Trigonal Ba4ZrTaRu2O12 from first principles

This crystal was built from Ba4ZrRu3O12 (R-3m) by replacing 33.3% of the Ru by Ta in an ordered pattern.

Our DFT code relaxed the cell in r2SCAN, with our DFT code's soft PAW datasets, plane waves to 500 eV, Gaussian smearing of 0.1 eV. That geometry also served for BEEF-vdW (VASP). A copy was also relaxed with PBEsol (our DFT code) and the machine-learned potential MACE-MPA-0.

Computing times, on virtual CPUs of a shared AMD EPYC server
Method | k-points | One run
r2SCAN (our DFT code) | 7×7×7 | 2.5 min on 2 CPUs
r2SCAN (VASP) | 7×7×7 | not given
PBEsol (our DFT code) | 7×7×7 | 2.1 min on 2 CPUs
BEEF-vdW (VASP) | 7×7×7 | not given
r2SCAN (our DFT code, second run) | 7×7×7 | 81 s on 2 CPUs
HSE06 (VASP) | 4×4×4 | not given
MACE-MPA-0 | n/a | under 1 s on 1 CPU
One run is the wall time to compute the 20-atom cell from scratch, at fixed geometry with those k-points, plus any analysis of its bands, orbitals and charges, which differs between methods.

BEEF-vdW is a GGA with nonlocal correlation for dispersion forces, fitted with surface chemistry in mind. The density of states is a broadened average over interpolated bands, and can be 20% or more from the value at the Fermi level itself. Bulk Ba4ZrTaRu2O12 was computed with parallel spins. At its relaxed geometry under PBEsol, one antiparallel start ends about 35 meV per magnetic atom higher, and no other order was tried.

The crystal is trigonal, R-3m (No. 166, hexagonal axes), with a = 5.880 Å, c = 28.681 Å. Its sites are O 18h (0.0183, 0.5092, 0.1244), 18h (0.1689, 0.3377, 0.0412); Zr 3a (0, 0, 0); Ta 3b (0, 0, 1/2); Ru 6c (0, 0, 0.4108); Ba 6c (0, 0, 0.1271), 6c (0, 0, 0.2855).

Property | r2SCAN | PBEsol | MACE-MPA-0 | BEEF-vdW
Formation energy (eV/atom) | −2.738 | −2.554 | −2.590 | n/a
Spin moment per atom (μB) | 0.15 | 0.15 | n/a | 0.15
Volume per atom (Å³) | 14.31 | 13.99 | 14.85 | n/a
Bulk modulus (GPa) | n/a | n/a | 116 | n/a
Density of states within 0.4 eV of E_F (states/eV per atom) | 0.22 | 0.30 | n/a | 0.27

It has no band gap in r2SCAN, and the states at the Fermi level are mainly Ru d and O p. The hybrid HISS in our DFT code has no result, as its electronic state failed the program's own checks. The hybrid HSE06 in our DFT code has no result, as its electronic state failed the program's own checks.

At 0 K, PBEsol finds no imaginary vibration at the zone centre.